Tetragonal PbGeAs2 from first principles

This crystal was built from MgGeAs2 (I-42d) by replacing Mg by Pb.

The geometry is from PBEsol (our DFT code, 420 eV cutoff) under symmetry constraints. Values from the machine-learned potential PET-MAD-S 1.6, r2SCAN (our DFT code) and MS1 (VASP) follow a separate relaxation.

Computing times, on virtual CPUs of a shared AMD EPYC server
Method | k-points | One run
PBEsol (our DFT code) | 8×8×8 | 86 s on 1 CPU
r2SCAN (our DFT code) | 8×8×8 | 84 s on 1 CPU
MS1 (VASP) | 8×8×8 | not given
HSE06 (our DFT code) | 8×8×8 | 86 s on 16 CPUs
PET-MAD-S 1.6 | n/a | under 1 s on 1 CPU
One run is the wall time to compute the 8-atom cell from scratch, at fixed geometry with those k-points, plus any analysis of its bands, orbitals and charges, which differs between methods.

The cell's proportions changed by 60% as it relaxed. A machine-learned potential finds that this structure, once disturbed, distorts and gains at least 68 meV per atom. MS1 is a meta-GGA “made simple”, with one fitted parameter.

The crystal is tetragonal (I-42d). Its primitive cell in fractional coordinates:
a, b, c = 6.436, 6.436, 6.436 Å; α, β, γ = 113.64°, 113.64°, 101.42°
Pb 0.75 0.25 0.5
Pb 0 0 0
Ge 0.25 0.75 0.5
Ge 0.5 0.5 0
As 0.5636 0.625 0.4386
As 0.375 0.8136 0.9386
As 0.1864 0.125 0.5614
As 0.875 0.4364 0.0614

Ge has 4 As at 2.43 Å.

Method | Formation energy (eV/atom) | Volume per atom (Å³) | Highest TO phonon at Γ (cm⁻¹)
PBEsol | 0.116 | 25.28 | 265
PET-MAD-S 1.6 | 0.069 | 26.78 | 269
r2SCAN | 0.048 | 26.56 | 268
MS1 | 0.120 | 26.26 | n/a

It has no band gap in PBEsol. Hartree-Fock in the program VASP has no result, as it failed a test of convergence. Hartree-Fock in our DFT code has no result, as it relaxes the crystal to another structure.

At 0 K, PBEsol finds it unstable against strain, though local-orbital LDA in the program SIESTA finds no imaginary vibration at the zone centre. In PBEsol it is unstable against its elements.